Relaxed structures: Ca2Pt4Zn3Ga

One point defect at a time was put into Ca2Pt4Zn3Ga: Zn vacancy (4-fold site); Pt vacancy (site 1 of 3); Ga-on-Pt antisite (site 1 of 3). The perfect cell has 30 atoms. Its lattice was held, and the atoms relaxed.

Ca2Pt4Zn3Ga (P-4m2), relaxed in r2SCAN:
{"group": "P-4m2", "cell": {"a": 4.159, "c": 10.652}, "sites": [["Ca", "2g", 0, 0.5, 0.7605], ["Ga", "1d", 0, 0, 0.5], ["Pt", "1a", 0, 0, 0], ["Pt", "1b", 0.5, 0.5, 0], ["Pt", "2g", 0, 0.5, 0.3658], ["Zn", "1c", 0.5, 0.5, 0.5], ["Zn", "2g", 0, 0.5, 0.1338]]}

Ca2Pt4Zn3Ga (P-4m2), relaxed in PBEsol:
{"group": "P-4m2", "cell": {"a": 4.109, "c": 10.726}, "sites": [["Ca", "2g", 0, 0.5, 0.7609], ["Ga", "1d", 0, 0, 0.5], ["Pt", "1a", 0, 0, 0], ["Pt", "1b", 0.5, 0.5, 0], ["Pt", "2g", 0, 0.5, 0.3644], ["Zn", "1c", 0.5, 0.5, 0.5], ["Zn", "2g", 0, 0.5, 0.1351]]}

A neutral Zn vacancy (4-fold site) in Ca2Pt4Zn3Ga (P-4m2), 30-atom cell, relaxed in r2SCAN:
{"group": "C222", "cell": {"a": 5.882, "b": 17.646, "c": 10.652}, "sites": [["Ca", "4k", 0.25, 0.25, 0.7554], ["Ca", "8l", 0.2469, 0.0831, 0.2427], ["Ga", "2d", 0, 0, 0.5], ["Ga", "4h", 0, 0.3359, 0.5], ["Pt", "2a", 0, 0, 0], ["Pt", "2b", 0, 0.5, 0], ["Pt", "4g", 0, 0.1666, 0], ["Pt", "4g", 0, 0.333, 0], ["Pt", "4k", 0.25, 0.25, 0.3696], ["Pt", "8l", 0.2389, 0.4213, 0.6305], ["Zn", "4h", 0, 0.1628, 0.5], ["Zn", "4k", 0.25, 0.25, 0.1356], ["Zn", "8l", 0.2485, 0.4165, 0.8642]]}

A neutral Zn vacancy (4-fold site) in Ca2Pt4Zn3Ga (P-4m2), 30-atom cell, relaxed in PBEsol:
{"group": "C222", "cell": {"a": 5.811, "b": 17.433, "c": 10.726}, "sites": [["Ca", "4k", 0.25, 0.25, 0.7555], ["Ca", "8l", 0.2447, 0.0835, 0.2416], ["Ga", "2d", 0, 0, 0.5], ["Ga", "4h", 0, 0.3354, 0.5], ["Pt", "2a", 0, 0, 0], ["Pt", "2b", 0, 0.5, 0], ["Pt", "4g", 0, 0.1663, 0], ["Pt", "4g", 0, 0.3332, 0], ["Pt", "4k", 0.25, 0.25, 0.3681], ["Pt", "8l", 0.2337, 0.4228, 0.6308], ["Zn", "4h", 0, 0.1619, 0.5], ["Zn", "4k", 0.25, 0.25, 0.1365], ["Zn", "8l", 0.2479, 0.4166, 0.8622]]}

A neutral Pt vacancy (site 1 of 3) in Ca2Pt4Zn3Ga (P-4m2), 30-atom cell, relaxed in r2SCAN:
{"group": "C222", "cell": {"a": 5.882, "b": 17.646, "c": 10.652}, "sites": [["Ca", "4k", 0.25, 0.25, 0.7583], ["Ca", "8l", 0.2345, 0.4153, 0.2397], ["Ga", "2d", 0, 0, 0.5], ["Ga", "4h", 0, 0.3377, 0.5], ["Pt", "2b", 0, 0.5, 0], ["Pt", "4g", 0, 0.1721, 0], ["Pt", "4g", 0, 0.3368, 0], ["Pt", "4k", 0.25, 0.25, 0.3705], ["Pt", "8l", 0.2447, 0.0806, 0.6417], ["Zn", "2c", 0, 0.5, 0.5], ["Zn", "4h", 0, 0.1638, 0.5], ["Zn", "4k", 0.25, 0.25, 0.138], ["Zn", "8l", 0.2248, 0.0792, 0.8782]]}

A neutral Pt vacancy (site 1 of 3) in Ca2Pt4Zn3Ga (P-4m2), 30-atom cell, relaxed in PBEsol:
{"group": "C222", "cell": {"a": 5.811, "b": 17.433, "c": 10.726}, "sites": [["Ca", "4k", 0.25, 0.25, 0.7588], ["Ca", "8l", 0.2321, 0.4151, 0.2401], ["Ga", "2d", 0, 0, 0.5], ["Ga", "4h", 0, 0.338, 0.5], ["Pt", "2b", 0, 0.5, 0], ["Pt", "4g", 0, 0.1729, 0], ["Pt", "4g", 0, 0.3373, 0], ["Pt", "4k", 0.25, 0.25, 0.3694], ["Pt", "8l", 0.244, 0.0805, 0.6435], ["Zn", "2c", 0, 0.5, 0.5], ["Zn", "4h", 0, 0.1637, 0.5], ["Zn", "4k", 0.25, 0.25, 0.1395], ["Zn", "8l", 0.2206, 0.0781, 0.8778]]}

A neutral Ga-on-Pt antisite (site 1 of 3) in Ca2Pt4Zn3Ga (P-4m2), 30-atom cell, relaxed in r2SCAN:
{"group": "C222", "cell": {"a": 5.882, "b": 17.646, "c": 10.652}, "sites": [["Ca", "4k", 0.25, 0.25, 0.7628], ["Ca", "8l", 0.2487, 0.415, 0.25], ["Ga", "2a", 0, 0, 0], ["Ga", "2d", 0, 0, 0.5], ["Ga", "4h", 0, 0.3304, 0.5], ["Pt", "2b", 0, 0.5, 0], ["Pt", "4g", 0, 0.162, 0], ["Pt", "4g", 0, 0.3377, 0], ["Pt", "4k", 0.25, 0.25, 0.3605], ["Pt", "8l", 0.2499, 0.415, 0.63], ["Zn", "2c", 0, 0.5, 0.5], ["Zn", "4h", 0, 0.1698, 0.5], ["Zn", "4k", 0.25, 0.25, 0.1278], ["Zn", "8l", 0.2491, 0.4184, 0.8599]]}

A neutral Ga-on-Pt antisite (site 1 of 3) in Ca2Pt4Zn3Ga (P-4m2), 30-atom cell, relaxed in PBEsol:
{"group": "C222", "cell": {"a": 5.811, "b": 17.433, "c": 10.726}, "sites": [["Ca", "4k", 0.25, 0.25, 0.7617], ["Ca", "8l", 0.2487, 0.4152, 0.2501], ["Ga", "2a", 0, 0, 0], ["Ga", "2d", 0, 0, 0.5], ["Ga", "4h", 0, 0.3311, 0.5], ["Pt", "2b", 0, 0.5, 0], ["Pt", "4g", 0, 0.1625, 0], ["Pt", "4g", 0, 0.3368, 0], ["Pt", "4k", 0.25, 0.25, 0.3604], ["Pt", "8l", 0.2497, 0.0846, 0.632], ["Zn", "2c", 0, 0.5, 0.5], ["Zn", "4h", 0, 0.1693, 0.5], ["Zn", "4k", 0.25, 0.25, 0.1307], ["Zn", "8l", 0.2486, 0.418, 0.8594]]}
